Relaxed structures: Cs2Sn2Br3I3

Biaxial strain was applied to Cs2Sn2Br3I3 in the (001) plane. Positive strain is tensile. The atoms and the rest of the lattice relaxed, so that the only stress is the imposed one.

Cs2Sn2Br3I3 (Pmmm), unstable to distortion according to a learned potential, relaxed in PBE (VASP):
{"group": "Pmmm", "cell": {"a": 5.887, "b": 6.147, "c": 12.646}, "sites": [["Br", "1b", 0.5, 0, 0], ["Br", "1d", 0.5, 0, 0.5], ["Br", "1g", 0, 0.5, 0.5], ["Cs", "2t", 0.5, 0.5, 0.2609], ["I", "1e", 0, 0.5, 0], ["I", "2q", 0, 0, 0.2514], ["Sn", "1a", 0, 0, 0], ["Sn", "1c", 0, 0, 0.5]]}

Cs2Sn2Br3I3 (Pmmm), -1.5% biaxial strain in the (001) plane, relaxed in PBE (VASP):
{"group": "Pmmm", "cell": {"a": 5.798, "b": 6.055, "c": 12.704}, "sites": [["Br", "1b", 0.5, 0, 0], ["Br", "1d", 0.5, 0, 0.5], ["Br", "1g", 0, 0.5, 0.5], ["Cs", "2t", 0.5, 0.5, 0.2607], ["I", "1e", 0, 0.5, 0], ["I", "2q", 0, 0, 0.2513], ["Sn", "1a", 0, 0, 0], ["Sn", "1c", 0, 0, 0.5]]}

Cs2Sn2Br3I3 (Pmmm), -0.75% biaxial strain in the (001) plane, relaxed in PBE (VASP):
{"group": "Pmmm", "cell": {"a": 5.843, "b": 6.101, "c": 12.675}, "sites": [["Br", "1b", 0.5, 0, 0], ["Br", "1d", 0.5, 0, 0.5], ["Br", "1g", 0, 0.5, 0.5], ["Cs", "2t", 0.5, 0.5, 0.2608], ["I", "1e", 0, 0.5, 0], ["I", "2q", 0, 0, 0.2513], ["Sn", "1a", 0, 0, 0], ["Sn", "1c", 0, 0, 0.5]]}

Cs2Sn2Br3I3 (Pmmm), +0.75% biaxial strain in the (001) plane, relaxed in PBE (VASP):
{"group": "Pmmm", "cell": {"a": 5.931, "b": 6.193, "c": 12.618}, "sites": [["Br", "1b", 0.5, 0, 0], ["Br", "1d", 0.5, 0, 0.5], ["Br", "1g", 0, 0.5, 0.5], ["Cs", "2t", 0.5, 0.5, 0.2611], ["I", "1e", 0, 0.5, 0], ["I", "2q", 0, 0, 0.2514], ["Sn", "1a", 0, 0, 0], ["Sn", "1c", 0, 0, 0.5]]}

Cs2Sn2Br3I3 (Pmmm), +1.5% biaxial strain in the (001) plane, relaxed in PBE (VASP):
{"group": "Pmmm", "cell": {"a": 5.975, "b": 6.239, "c": 12.591}, "sites": [["Br", "1b", 0.5, 0, 0], ["Br", "1d", 0.5, 0, 0.5], ["Br", "1g", 0, 0.5, 0.5], ["Cs", "2t", 0.5, 0.5, 0.2613], ["I", "1e", 0, 0.5, 0], ["I", "2q", 0, 0, 0.2514], ["Sn", "1a", 0, 0, 0], ["Sn", "1c", 0, 0, 0.5]]}

Cs2Sn2Br3I3 (Pmmm), +1.5% biaxial strain in the (001) plane, other dimensions held, relaxed in PBE (VASP):
{"group": "Pmmm", "cell": {"a": 5.975, "b": 6.239, "c": 12.646}, "sites": [["Br", "1b", 0.5, 0, 0], ["Br", "1d", 0.5, 0, 0.5], ["Br", "1g", 0, 0.5, 0.5], ["Cs", "2t", 0.5, 0.5, 0.2614], ["I", "1e", 0, 0.5, 0], ["I", "2q", 0, 0, 0.2515], ["Sn", "1a", 0, 0, 0], ["Sn", "1c", 0, 0, 0.5]]}
